Crystal record: Ba8Sr6Ir (R-3)

The starting structure is a calculated one from the Alexandria database (agm006046065).

How was it computed?
Our DFT code relaxed the cell in r2SCAN, with our DFT code's soft PAW datasets, plane waves to 500 eV, Gaussian smearing of 0.1 eV. That geometry also served for the hybrid HSE06 (our DFT code). A copy was also relaxed with PBEsol (our DFT code) and the machine-learned potential PET-OMAD-S.

Computing times, on virtual CPUs of a shared AMD EPYC server
Method | k-points | One run
r2SCAN (our DFT code) | 4×4×4 | 82 s on 2 CPUs
r2SCAN (VASP) | 4×4×4 | not given
PBEsol (our DFT code) | 4×4×4 | 88 s on 1 CPU
mBEEF (VASP) | 4×4×4 | not given
r2SCAN+D3(BJ)-ATM (our DFT code) | 4×4×4 | 51 s on 2 CPUs
HSE06 (our DFT code) | 4×4×4 | 91 s on 12 CPUs
PET-OMAD-S | n/a | under 1 s on 1 CPU
One run is the wall time to compute the 15-atom cell from scratch, at fixed geometry with those k-points, plus any analysis of its bands, orbitals and charges, which differs between methods.

HSE06 tends to make a metal's bands too wide and its moments too large, so a GGA is often nearer to measurement. The density of states is a broadened average over interpolated bands, and can be 20% or more from the value at the Fermi level itself. The k-mesh alone can make changes of about 3% in the density of states, so its trend here is hardly resolved.

Where are the atoms?
{"space_group": "R-3 (No. 148, hexagonal axes)", "abc_angstrom": [11.802, 11.802, 21.841], "angles": [90, 90, 120], "sites": [["Sr", "18f", 0.0984, 0.4861, 0.0852], ["Ba", "6c", 0, 0, 0.2545], ["Ba", "18f", 0.231, 0.1839, 0.0791], ["Ir", "3a", 0, 0, 0]]}

What is known of its stability?
At 0 K, PBEsol finds no imaginary vibration at the zone centre.

What does the calculation predict?
Property | r2SCAN | HSE06 | PBEsol | PET-OMAD-S
Formation energy (eV/atom) | −0.072 | n/a | −0.058 | −0.031
Volume per atom (Å³) | 58.55 | n/a | 53.36 | 53.58
Bulk modulus (GPa) | n/a | n/a | 11 | 10
Density of states within 0.4 eV of E_F (states/eV per atom) | 1.23 | 1.01 | 1.28 | n/a
Shear modulus (GPa) | n/a | n/a | 7 | 7
Debye temperature from elasticity (K) | n/a | n/a | 117 | 117
Highest phonon at Γ (cm⁻¹) | n/a | n/a | 115 | 114

It has no band gap in r2SCAN. It has none in HSE06 either.